Monoclinic Fe7Ni3 from first principles

The starting structure is a calculated one from the Alexandria database (agm003291190).

The geometry is from PBEsol (our DFT code, 420 eV cutoff) under symmetry constraints. Single-point runs followed with the hybrid HSE06 (our DFT code).

Computing times, on virtual CPUs of a shared AMD EPYC server
Method | k-points | One run
PBEsol (our DFT code) | 10×7×10 | 2.1 min on 2 CPUs
r2SCAN (VASP) | 10×7×10 | not given
HSE06 (our DFT code) | 10×7×10 | 2.9 min on 16 CPUs
HISS (our DFT code) | 10×7×10 | 3.4 min on 16 CPUs
PBEsol+DMFT (w2dynamics) | 10×8×10 | not given
One run is the wall time to compute the 10-atom cell from scratch, at fixed geometry with those k-points, plus any analysis of its bands, orbitals and charges, which differs between methods. DMFT's k-points and times are for primitive cells, which can have fewer atoms, and one run covers its bands and all the iterations of its loop.

HSE06 tends to make a metal's bands too wide and its moments too large, so a GGA is often nearer to measurement. Bulk Fe7Ni3 was computed with parallel spins. At its relaxed geometry under PBEsol, the lower of two antiparallel starts ends within 15 meV per magnetic atom, so the true order is left open.

The crystal is monoclinic (C2/m). Its primitive cell in extended XYZ format, in Å:
10
Lattice="0 3.4392 0 4.9981 0 -0.0005 -1.2235 -1.7196 -6.2899" pbc="T T T"
Fe 0 0 0
Fe 2.502 0 -2.525
Fe 1.273 1.72 -3.766
Fe 0.048 0 -4.988
Fe 3.726 1.72 -1.302
Fe 2.545 0 -5.069
Fe 1.229 1.72 -1.221
Ni 2.499 0 0
Ni -0.005 0 -2.524
Ni 3.78 1.72 -3.766

At 0 K, PBEsol finds no imaginary vibration at the zone centre. In PBEsol it is unstable against its elements.

Method | Formation energy (eV/atom) | Spin moment per atom (μB) | Volume per atom (Å³) | Bulk modulus (GPa)
PBEsol | 0.041 | 1.76 | 10.81 | 127
HSE06 | n/a | 2.26 | n/a | n/a

It has no band gap in PBEsol, and the states at the Fermi level are mainly Fe d and Ni d. It has none in HSE06 or HISS either. The force field EAM disagrees on the bulk modulus, giving 187 GPa. The machine-learned potential MACE-MPA-0 disagrees on the volume per atom, giving 11.57 Å³. Dynamical mean-field theory (PBEsol+DMFT in w2dynamics; U = 6.6 eV and J = 0.82 eV on Fe d; U = 8.5 eV and J = 0.93 eV on Ni d) describes the paramagnet at 600 K. Such results depend on U and J. The paramagnet is a metal whose quasiparticles are damped, so its mass enhancement is rough. It has a mass enhancement of 3.4 and unscreened d moments of up to 1.6 μB.

The measured bulk modulus is 111.9 GPa at 298 K (Diesburg, 1971; on samples of about this composition whose sites are disordered), while PBEsol gives 127 GPa. The measured Debye temperature is 405.4 K from elastic measurements (Diesburg, 1971; on samples of about this composition whose sites are disordered), while PBEsol gives 412 K. The Debye temperature follows from the speeds of sound in a polycrystal at 0 K. In tests on known crystals, the value measured from the low-temperature heat capacity was mostly within 10% of DFT's, but in a few cases 40% lower.